Relaxed structures: MgPb3S2Se2

In MgPb3S2Se2, every Mg atom was replaced by Zn, Cd or Hg. Each began in the structure of MgPb3S2Se2, and the atoms and the lattice relaxed within its symmetry.

MgPb3S2Se2 (Pmm2), relaxed in vdW-DF2 (VASP):
{"group": "Pmm2", "cell": {"a": 4.285, "b": 6.148, "c": 8.856}, "sites": [["Mg", "1d", 0.5, 0.5, 0.2116], ["Pb", "1a", 0, 0, 0.5018], ["Pb", "1a", 0, 0, 0.9985], ["Pb", "1d", 0.5, 0.5, 0.7372], ["S", "1b", 0, 0.5, 0.0512], ["S", "1c", 0.5, 0, 0.7558], ["Se", "1b", 0, 0.5, 0.4909], ["Se", "1c", 0.5, 0, 0.253]]}

MgPb3S2Se2 (Pmm2), relaxed in HSE06 (our DFT code):
{"group": "Pmm2", "cell": {"a": 4.146, "b": 5.94, "c": 8.442}, "sites": [["Mg", "1d", 0.5, 0.5, 0.2279], ["Pb", "1a", 0, 0, 0.0012], ["Pb", "1a", 0, 0, 0.5038], ["Pb", "1d", 0.5, 0.5, 0.7455], ["S", "1b", 0, 0.5, 0.0382], ["S", "1c", 0.5, 0, 0.7517], ["Se", "1b", 0, 0.5, 0.4806], ["Se", "1c", 0.5, 0, 0.2511]]}

MgPb3S2Se2 (Pmm2), relaxed in HISS (our DFT code):
{"group": "Pmm2", "cell": {"a": 4.137, "b": 5.925, "c": 8.428}, "sites": [["Mg", "1d", 0.5, 0.5, 0.2257], ["Pb", "1a", 0, 0, 0.0012], ["Pb", "1a", 0, 0, 0.5035], ["Pb", "1d", 0.5, 0.5, 0.7444], ["S", "1b", 0, 0.5, 0.0391], ["S", "1c", 0.5, 0, 0.7513], ["Se", "1b", 0, 0.5, 0.4838], ["Se", "1c", 0.5, 0, 0.251]]}

ZnPb3S2Se2 (Pmm2), unstable to distortion according to a learned potential, relaxed in PBEsol (our DFT code):
{"group": "Pmm2", "cell": {"a": 4.056, "b": 5.863, "c": 8.461}, "sites": [["Pb", "1a", 0, 0, 0.0019], ["Pb", "1a", 0, 0, 0.5037], ["Pb", "1d", 0.5, 0.5, 0.7344], ["S", "1b", 0, 0.5, 0.0573], ["S", "1c", 0.5, 0, 0.7554], ["Se", "1b", 0, 0.5, 0.4876], ["Se", "1c", 0.5, 0, 0.254], ["Zn", "1d", 0.5, 0.5, 0.2057]]}

ZnPb3S2Se2 (Pmm2), unstable to distortion according to a learned potential, relaxed in vdW-DF2 (VASP):
{"group": "Pmm2", "cell": {"a": 4.265, "b": 6.148, "c": 9.12}, "sites": [["Pb", "1a", 0, 0, 0.4908], ["Pb", "1a", 0, 0, 0.9912], ["Pb", "1d", 0.5, 0.5, 0.7348], ["S", "1b", 0, 0.5, 0.0591], ["S", "1c", 0.5, 0, 0.7687], ["Se", "1b", 0, 0.5, 0.5113], ["Se", "1c", 0.5, 0, 0.2578], ["Zn", "1d", 0.5, 0.5, 0.1863]]}

ZnPb3S2Se2 (Pmm2), unstable to distortion according to a learned potential, relaxed in HSE06 (our DFT code):
{"group": "Pmm2", "cell": {"a": 4.109, "b": 5.937, "c": 8.661}, "sites": [["Pb", "1a", 0, 0, 0.001], ["Pb", "1a", 0, 0, 0.5013], ["Pb", "1d", 0.5, 0.5, 0.7323], ["S", "1b", 0, 0.5, 0.0609], ["S", "1c", 0.5, 0, 0.7554], ["Se", "1b", 0, 0.5, 0.5008], ["Se", "1c", 0.5, 0, 0.2528], ["Zn", "1d", 0.5, 0.5, 0.1953]]}

ZnPb3S2Se2 (Pmm2), unstable to distortion according to a learned potential, relaxed in HISS (our DFT code):
{"group": "Pmm2", "cell": {"a": 4.093, "b": 5.921, "c": 8.648}, "sites": [["Pb", "1a", 0, 0, 0.4998], ["Pb", "1a", 0, 0, 0.9999], ["Pb", "1d", 0.5, 0.5, 0.7331], ["S", "1b", 0, 0.5, 0.0621], ["S", "1c", 0.5, 0, 0.7557], ["Se", "1b", 0, 0.5, 0.5045], ["Se", "1c", 0.5, 0, 0.2526], ["Zn", "1d", 0.5, 0.5, 0.1922]]}

CdPb3S2Se2 (Pmm2), relaxed in PBEsol (our DFT code):
{"group": "Pmm2", "cell": {"a": 4.152, "b": 5.908, "c": 8.32}, "sites": [["Cd", "1d", 0.5, 0.5, 0.2368], ["Pb", "1a", 0, 0, 0.5056], ["Pb", "1a", 0, 0, 0.9989], ["Pb", "1d", 0.5, 0.5, 0.7539], ["S", "1b", 0, 0.5, 0.0214], ["S", "1c", 0.5, 0, 0.7528], ["Se", "1b", 0, 0.5, 0.4792], ["Se", "1c", 0.5, 0, 0.2513]]}

CdPb3S2Se2 (Pmm2), relaxed in vdW-DF2 (VASP):
{"group": "Pmm2", "cell": {"a": 4.362, "b": 6.195, "c": 8.776}, "sites": [["Cd", "1d", 0.5, 0.5, 0.2261], ["Pb", "1a", 0, 0, 0.504], ["Pb", "1a", 0, 0, 0.9971], ["Pb", "1d", 0.5, 0.5, 0.7458], ["S", "1b", 0, 0.5, 0.0261], ["S", "1c", 0.5, 0, 0.7562], ["Se", "1b", 0, 0.5, 0.491], ["Se", "1c", 0.5, 0, 0.2538]]}

CdPb3S2Se2 (Pmm2), relaxed in HSE06 (our DFT code):
{"group": "Pmm2", "cell": {"a": 4.197, "b": 5.976, "c": 8.433}, "sites": [["Cd", "1d", 0.5, 0.5, 0.2304], ["Pb", "1a", 0, 0, 0.5047], ["Pb", "1a", 0, 0, 0.9997], ["Pb", "1d", 0.5, 0.5, 0.7479], ["S", "1b", 0, 0.5, 0.0262], ["S", "1c", 0.5, 0, 0.7534], ["Se", "1b", 0, 0.5, 0.4853], ["Se", "1c", 0.5, 0, 0.2524]]}

CdPb3S2Se2 (Pmm2), relaxed in HISS (our DFT code):
{"group": "Pmm2", "cell": {"a": 4.183, "b": 5.956, "c": 8.418}, "sites": [["Cd", "1d", 0.5, 0.5, 0.2272], ["Pb", "1a", 0, 0, 0.5042], ["Pb", "1a", 0, 0, 0.9997], ["Pb", "1d", 0.5, 0.5, 0.7455], ["S", "1b", 0, 0.5, 0.0288], ["S", "1c", 0.5, 0, 0.7537], ["Se", "1b", 0, 0.5, 0.4881], ["Se", "1c", 0.5, 0, 0.2528]]}

HgPb3S2Se2 (Pmm2), unstable to distortion according to a learned potential, relaxed in PBEsol (our DFT code):
{"group": "Pmm2", "cell": {"a": 4.173, "b": 5.916, "c": 8.307}, "sites": [["Hg", "1d", 0.5, 0.5, 0.2398], ["Pb", "1a", 0, 0, 0.506], ["Pb", "1a", 0, 0, 0.998], ["Pb", "1d", 0.5, 0.5, 0.7568], ["S", "1b", 0, 0.5, 0.0125], ["S", "1c", 0.5, 0, 0.7526], ["Se", "1b", 0, 0.5, 0.4833], ["Se", "1c", 0.5, 0, 0.2509]]}

HgPb3S2Se2 (Pmm2), unstable to distortion according to a learned potential, relaxed in vdW-DF2 (VASP):
{"group": "Pmm2", "cell": {"a": 4.417, "b": 6.206, "c": 8.828}, "sites": [["Hg", "1d", 0.5, 0.5, 0.2604], ["Pb", "1a", 0, 0, 0.5096], ["Pb", "1a", 0, 0, 0.9987], ["Pb", "1d", 0.5, 0.5, 0.7698], ["S", "1b", 0, 0.5, 0.9926], ["S", "1c", 0.5, 0, 0.745], ["Se", "1b", 0, 0.5, 0.4812], ["Se", "1c", 0.5, 0, 0.2429]]}

HgPb3S2Se2 (Pmm2), unstable to distortion according to a learned potential, relaxed in HSE06 (our DFT code):
{"group": "Pmm2", "cell": {"a": 4.237, "b": 5.985, "c": 8.449}, "sites": [["Hg", "1d", 0.5, 0.5, 0.2634], ["Pb", "1a", 0, 0, 0.505], ["Pb", "1a", 0, 0, 0.998], ["Pb", "1d", 0.5, 0.5, 0.7719], ["S", "1b", 0, 0.5, 0.9999], ["S", "1c", 0.5, 0, 0.7466], ["Se", "1b", 0, 0.5, 0.4712], ["Se", "1c", 0.5, 0, 0.2439]]}

HgPb3S2Se2 (Pmm2), unstable to distortion according to a learned potential, relaxed in HISS (our DFT code):
{"group": "Pmm2", "cell": {"a": 4.23, "b": 5.963, "c": 8.466}, "sites": [["Hg", "1d", 0.5, 0.5, 0.2713], ["Pb", "1a", 0, 0, 0.5067], ["Pb", "1a", 0, 0, 0.9998], ["Pb", "1d", 0.5, 0.5, 0.7751], ["S", "1b", 0, 0.5, 0.9956], ["S", "1c", 0.5, 0, 0.7429], ["Se", "1b", 0, 0.5, 0.4679], ["Se", "1c", 0.5, 0, 0.2406]]}

CdPb3S2Se2 (Pmm2), held on the lattice of MgPb3S2Se2, relaxed in r2SCAN (our DFT code):
{"group": "Pmm2", "cell": {"a": 4.148, "b": 5.942, "c": 8.454}, "sites": [["Cd", "1d", 0.5, 0.5, 0.2369], ["Pb", "1a", 0, 0, 0.5044], ["Pb", "1a", 0, 0, 0.9992], ["Pb", "1d", 0.5, 0.5, 0.7531], ["S", "1b", 0, 0.5, 0.0224], ["S", "1c", 0.5, 0, 0.7524], ["Se", "1b", 0, 0.5, 0.4808], ["Se", "1c", 0.5, 0, 0.2508]]}

CdPb3S2Se2 (Pmm2), held on the lattice of MgPb3S2Se2, relaxed in PBEsol (our DFT code):
{"group": "Pmm2", "cell": {"a": 4.113, "b": 5.877, "c": 8.336}, "sites": [["Cd", "1d", 0.5, 0.5, 0.237], ["Pb", "1a", 0, 0, 0.5057], ["Pb", "1a", 0, 0, 0.9989], ["Pb", "1d", 0.5, 0.5, 0.754], ["S", "1b", 0, 0.5, 0.0211], ["S", "1c", 0.5, 0, 0.7529], ["Se", "1b", 0, 0.5, 0.4789], ["Se", "1c", 0.5, 0, 0.2514]]}

CdPb3S2Se2 (Pmm2), held on the lattice of MgPb3S2Se2, relaxed in vdW-DF2 (VASP):
{"group": "Pmm2", "cell": {"a": 4.284, "b": 6.141, "c": 8.86}, "sites": [["Cd", "1d", 0.5, 0.5, 0.228], ["Pb", "1a", 0, 0, 0.5041], ["Pb", "1a", 0, 0, 0.9973], ["Pb", "1d", 0.5, 0.5, 0.7472], ["S", "1b", 0, 0.5, 0.0245], ["S", "1c", 0.5, 0, 0.7559], ["Se", "1b", 0, 0.5, 0.4893], ["Se", "1c", 0.5, 0, 0.2535]]}

CdPb3S2Se2 (Pmm2), held on the lattice of MgPb3S2Se2, relaxed in HSE06 (our DFT code):
{"group": "Pmm2", "cell": {"a": 4.146, "b": 5.935, "c": 8.444}, "sites": [["Cd", "1d", 0.5, 0.5, 0.2336], ["Pb", "1a", 0, 0, 0.5047], ["Pb", "1a", 0, 0, 0.9996], ["Pb", "1d", 0.5, 0.5, 0.7506], ["S", "1b", 0, 0.5, 0.0236], ["S", "1c", 0.5, 0, 0.7531], ["Se", "1b", 0, 0.5, 0.4829], ["Se", "1c", 0.5, 0, 0.2518]]}

CdPb3S2Se2 (Pmm2), held on the lattice of MgPb3S2Se2, relaxed in HISS (our DFT code):
{"group": "Pmm2", "cell": {"a": 4.137, "b": 5.92, "c": 8.427}, "sites": [["Cd", "1d", 0.5, 0.5, 0.2302], ["Pb", "1a", 0, 0, 0.5042], ["Pb", "1a", 0, 0, 0.9996], ["Pb", "1d", 0.5, 0.5, 0.7478], ["S", "1b", 0, 0.5, 0.0266], ["S", "1c", 0.5, 0, 0.7535], ["Se", "1b", 0, 0.5, 0.4857], ["Se", "1c", 0.5, 0, 0.2525]]}
